C5Ge4Si7 (Pm)

C5Ge4Si7 was derived from Sn5Ge4Si7 (Pm; itself made from Si by substitution) by replacing Sn by C.

Method
r2SCAN: meta-GGA DFT (VASP), gave the structure
PBEsol: plane-wave DFT (GPAW), relaxed for itself

Computing times, on virtual CPUs of a shared Intel Xeon server
Method | k-points | One run
r2SCAN (VASP) | 5×9×3 | not given
PBEsol (GPAW) | 5×9×3 | 2.7 min on 4 CPUs
HSE06 (VASP) | 3×5×2 | not given
One run is the wall time to compute the 16-atom cell from scratch, at fixed geometry with those k-points, plus any analysis of its bands, orbitals and charges, which differs between methods.

An atom moved by 2.0 Å as the cell relaxed, so its bonds may not be those that it was built with. The cell's proportions changed by 53% as it relaxed. A machine-learned potential finds that this structure, once disturbed, distorts and gains at least 76 meV per atom. The formation energy's elemental references include diamond-cubic C. The density of states is a broadened average over interpolated bands, and can be 20% or more from the value at the Fermi level itself.

Properties
Property | Method and value
Formation energy (eV/atom) | r2SCAN gives 0.626, PBEsol gives 0.524
Volume per atom (Å³) | r2SCAN gives 14.83, PBEsol gives 14.42
Density of states within 0.4 eV of E_F (states/eV per atom) | r2SCAN gives 0.23, PBEsol gives 0.26

It has no band gap in r2SCAN, and the states at the Fermi level are mainly Ge p and Si p. The machine-learned potential PET-MAD-S 1.6 has no result, as it relaxes the crystal to another structure.

Stability
In r2SCAN it is unstable against its elements.

Structure
The crystal is monoclinic, Pm (No. 6), with a = 7.245 Å, b = 2.733 Å, c = 12.103 Å, β = 98.0°. Its sites are Si 1b (0.446, 1/2, 0.8744), 1b (0.200, 1/2, 0.7195), 1a (0.923, 0, 0.5545), 1b (0.287, 1/2, 0.5364), 1b (0.293, 1/2, 0.3373), 1a (0.969, 0, 0.9604), 1b (0.628, 1/2, 0.5577); Ge 1a (0.279, 0, 0.1045), 1b (0.689, 1/2, 0.7597), 1a (0.622, 0, 0.3663), 1b (0.705, 1/2, 0.0522); C 1a (0.020, 0, 0.7163), 1a (0.173, 0, 0.2609), 1a (0.899, 0, 0.8011), 1b (0.891, 1/2, 0.1861), 1a (0.977, 0, 0.2127).